Relaxed structures: PbGe2SSe2

Hydrostatic pressure was applied to PbGe2SSe2. The atoms and the lattice relaxed at each pressure.

PbGe2SSe2 (Imm2), unstable to distortion according to a learned potential, relaxed in LDA (GPAW):
{"group": "Imm2", "cell": {"a": 3.93, "b": 5.652, "c": 12.201}, "sites": [["Ge", "2a", 0, 0, 0.0063], ["Ge", "2a", 0, 0, 0.6686], ["Pb", "2a", 0, 0, 0.3508], ["S", "2b", 0, 0.5, 0.0102], ["Se", "2b", 0, 0.5, 0.3163], ["Se", "2b", 0, 0.5, 0.6478]]}

PbGe2SSe2 (Imm2), unstable to distortion according to a learned potential, relaxed in LAK (VASP):
{"group": "Imm2", "cell": {"a": 3.96, "b": 5.898, "c": 14.199}, "sites": [["Ge", "2a", 0, 0, 0.0223], ["Ge", "2a", 0, 0, 0.6771], ["Pb", "2a", 0, 0, 0.3633], ["S", "2b", 0, 0.5, 0.9973], ["Se", "2b", 0, 0.5, 0.2983], ["Se", "2b", 0, 0.5, 0.6417]]}

PbGe2SSe2 (Imm2), at 2 GPa, relaxed in r2SCAN (VASP):
{"group": "Imm2", "cell": {"a": 3.931, "b": 5.705, "c": 12.702}, "sites": [["Ge", "2a", 0, 0, 0.0124], ["Ge", "2a", 0, 0, 0.6706], ["Pb", "2a", 0, 0, 0.3555], ["S", "2b", 0, 0.5, 0.0074], ["Se", "2b", 0, 0.5, 0.3084], ["Se", "2b", 0, 0.5, 0.6457]]}

PbGe2SSe2 (Imm2), at 2 GPa, relaxed in PBEsol (VASP):
{"group": "Imm2", "cell": {"a": 3.934, "b": 5.656, "c": 12.138}, "sites": [["Ge", "2a", 0, 0, 0.0041], ["Ge", "2a", 0, 0, 0.6675], ["Pb", "2a", 0, 0, 0.3489], ["S", "2b", 0, 0.5, 0.012], ["Se", "2b", 0, 0.5, 0.3189], ["Se", "2b", 0, 0.5, 0.6486]]}

PbGe2SSe2 (Imm2), at 2 GPa, relaxed in LDA (GPAW):
{"group": "Imm2", "cell": {"a": 3.899, "b": 5.604, "c": 12.001}, "sites": [["Ge", "2a", 0, 0, 0.0035], ["Ge", "2a", 0, 0, 0.6674], ["Pb", "2a", 0, 0, 0.3483], ["S", "2b", 0, 0.5, 0.0121], ["Se", "2b", 0, 0.5, 0.3197], ["Se", "2b", 0, 0.5, 0.649]]}

PbGe2SSe2 (Imm2), at 2 GPa, relaxed in LAK (VASP):
{"group": "Imm2", "cell": {"a": 3.952, "b": 5.826, "c": 13.548}, "sites": [["Ge", "2a", 0, 0, 0.0186], ["Ge", "2a", 0, 0, 0.6749], ["Pb", "2a", 0, 0, 0.3599], ["S", "2b", 0, 0.5, 0.0006], ["Se", "2b", 0, 0.5, 0.3024], ["Se", "2b", 0, 0.5, 0.6436]]}

PbGe2SSe2 (Imm2), at 4 GPa, relaxed in r2SCAN (VASP):
{"group": "Imm2", "cell": {"a": 3.912, "b": 5.659, "c": 12.379}, "sites": [["Ge", "2a", 0, 0, 0.0089], ["Ge", "2a", 0, 0, 0.6696], ["Pb", "2a", 0, 0, 0.3527], ["S", "2b", 0, 0.5, 0.0094], ["Se", "2b", 0, 0.5, 0.3128], ["Se", "2b", 0, 0.5, 0.6467]]}

PbGe2SSe2 (Imm2), at 4 GPa, relaxed in PBEsol (VASP):
{"group": "Imm2", "cell": {"a": 3.901, "b": 5.61, "c": 11.973}, "sites": [["Ge", "2a", 0, 0, 0.0017], ["Ge", "2a", 0, 0, 0.6663], ["Pb", "2a", 0, 0, 0.3467], ["S", "2b", 0, 0.5, 0.0137], ["Se", "2b", 0, 0.5, 0.3218], ["Se", "2b", 0, 0.5, 0.6497]]}

PbGe2SSe2 (Imm2), at 4 GPa, relaxed in LDA (GPAW):
{"group": "Imm2", "cell": {"a": 3.868, "b": 5.561, "c": 11.862}, "sites": [["Ge", "2a", 0, 0, 0.0015], ["Ge", "2a", 0, 0, 0.6662], ["Pb", "2a", 0, 0, 0.3464], ["S", "2b", 0, 0.5, 0.0136], ["Se", "2b", 0, 0.5, 0.3223], ["Se", "2b", 0, 0.5, 0.65]]}

PbGe2SSe2 (Imm2), at 4 GPa, relaxed in LAK (VASP):
{"group": "Imm2", "cell": {"a": 3.937, "b": 5.766, "c": 13.108}, "sites": [["Ge", "2a", 0, 0, 0.0155], ["Ge", "2a", 0, 0, 0.6733], ["Pb", "2a", 0, 0, 0.3574], ["S", "2b", 0, 0.5, 0.0033], ["Se", "2b", 0, 0.5, 0.3057], ["Se", "2b", 0, 0.5, 0.6448]]}

PbGe2SSe2 (Imm2), at 6 GPa, relaxed in r2SCAN (VASP):
{"group": "Imm2", "cell": {"a": 3.89, "b": 5.614, "c": 12.132}, "sites": [["Ge", "2a", 0, 0, 0.0057], ["Ge", "2a", 0, 0, 0.6683], ["Pb", "2a", 0, 0, 0.35], ["S", "2b", 0, 0.5, 0.0115], ["Se", "2b", 0, 0.5, 0.3166], ["Se", "2b", 0, 0.5, 0.6478]]}

PbGe2SSe2 (Imm2), at 6 GPa, relaxed in PBEsol (VASP):
{"group": "Imm2", "cell": {"a": 3.87, "b": 5.567, "c": 11.853}, "sites": [["Ge", "2a", 0, 0, 0.0001], ["Ge", "2a", 0, 0, 0.6654], ["Pb", "2a", 0, 0, 0.3453], ["S", "2b", 0, 0.5, 0.0149], ["Se", "2b", 0, 0.5, 0.3237], ["Se", "2b", 0, 0.5, 0.6505]]}

PbGe2SSe2 (Imm2), at 6 GPa, relaxed in LDA (GPAW):
{"group": "Imm2", "cell": {"a": 3.839, "b": 5.52, "c": 11.75}, "sites": [["Ge", "2a", 0, 0, 0.6654], ["Ge", "2a", 0, 0, 0.9999], ["Pb", "2a", 0, 0, 0.3451], ["S", "2b", 0, 0.5, 0.0148], ["Se", "2b", 0, 0.5, 0.3241], ["Se", "2b", 0, 0.5, 0.6508]]}

PbGe2SSe2 (Imm2), at 6 GPa, relaxed in LAK (VASP):
{"group": "Imm2", "cell": {"a": 3.921, "b": 5.715, "c": 12.771}, "sites": [["Ge", "2a", 0, 0, 0.0128], ["Ge", "2a", 0, 0, 0.6719], ["Pb", "2a", 0, 0, 0.3553], ["S", "2b", 0, 0.5, 0.0056], ["Se", "2b", 0, 0.5, 0.3086], ["Se", "2b", 0, 0.5, 0.6458]]}
